Relaxed structures: NaUO3

In NaUO3, every U atom was replaced by Nb, I or Ta. Each began in the structure of NaUO3, and the atoms and the lattice relaxed within its symmetry.

NaUO3 (Pm-3m), spin-polarized, unstable to distortion according to a learned potential, relaxed in PBEsol+U (VASP):
{"group": "Pm-3m", "cell": {"a": 4.307}, "sites": [["Na", "1b", 0.5, 0.5, 0.5], ["O", "3d", 0, 0, 0.5], ["U", "1a", 0, 0, 0]]}

NaNbO3 (Pm-3m), unstable to distortion according to a learned potential, relaxed in PBEsol (our DFT code):
{"group": "Pm-3m", "cell": {"a": 3.944}, "sites": [["Na", "1b", 0.5, 0.5, 0.5], ["Nb", "1a", 0, 0, 0], ["O", "3d", 0, 0, 0.5]]}

NaNbO3 (Pm-3m), unstable to distortion according to a learned potential, relaxed in PBEsol+U (VASP):
{"group": "Pm-3m", "cell": {"a": 3.941}, "sites": [["Na", "1b", 0.5, 0.5, 0.5], ["Nb", "1a", 0, 0, 0], ["O", "3d", 0, 0, 0.5]]}

NaIO3 (Pm-3m), unstable to distortion according to a learned potential, relaxed in PBEsol (our DFT code):
{"group": "Pm-3m", "cell": {"a": 4.114}, "sites": [["I", "1a", 0, 0, 0], ["Na", "1b", 0.5, 0.5, 0.5], ["O", "3d", 0, 0, 0.5]]}

NaIO3 (Pm-3m), unstable to distortion according to a learned potential, relaxed in PBEsol+U (VASP):
{"group": "Pm-3m", "cell": {"a": 4.108}, "sites": [["I", "1a", 0, 0, 0], ["Na", "1b", 0.5, 0.5, 0.5], ["O", "3d", 0, 0, 0.5]]}

NaIO3 (Pm-3m), unstable to distortion according to a learned potential, relaxed in r2SCAN (our DFT code):
{"group": "Pm-3m", "cell": {"a": 4.113}, "sites": [["I", "1a", 0, 0, 0], ["Na", "1b", 0.5, 0.5, 0.5], ["O", "3d", 0, 0, 0.5]]}

NaTaO3 (Pm-3m), unstable to distortion according to a learned potential, relaxed in PBEsol+U (VASP):
{"group": "Pm-3m", "cell": {"a": 3.948}, "sites": [["Na", "1b", 0.5, 0.5, 0.5], ["O", "3d", 0, 0, 0.5], ["Ta", "1a", 0, 0, 0]]}

NaTaO3 (Pm-3m), held on the lattice of NaUO3, relaxed in PBEsol (our DFT code):
{"group": "Pm-3m", "cell": {"a": 4.254}, "sites": [["Na", "1b", 0.5, 0.5, 0.5], ["O", "3d", 0, 0, 0.5], ["Ta", "1a", 0, 0, 0]]}

NaTaO3 (Pm-3m), held on the lattice of NaUO3, relaxed in PBEsol+U (VASP):
{"group": "Pm-3m", "cell": {"a": 4.307}, "sites": [["Na", "1b", 0.5, 0.5, 0.5], ["O", "3d", 0, 0, 0.5], ["Ta", "1a", 0, 0, 0]]}

NaTaO3 (Pm-3m), held on the lattice of NaUO3, relaxed in r2SCAN (our DFT code):
{"group": "Pm-3m", "cell": {"a": 4.272}, "sites": [["Na", "1b", 0.5, 0.5, 0.5], ["O", "3d", 0, 0, 0.5], ["Ta", "1a", 0, 0, 0]]}
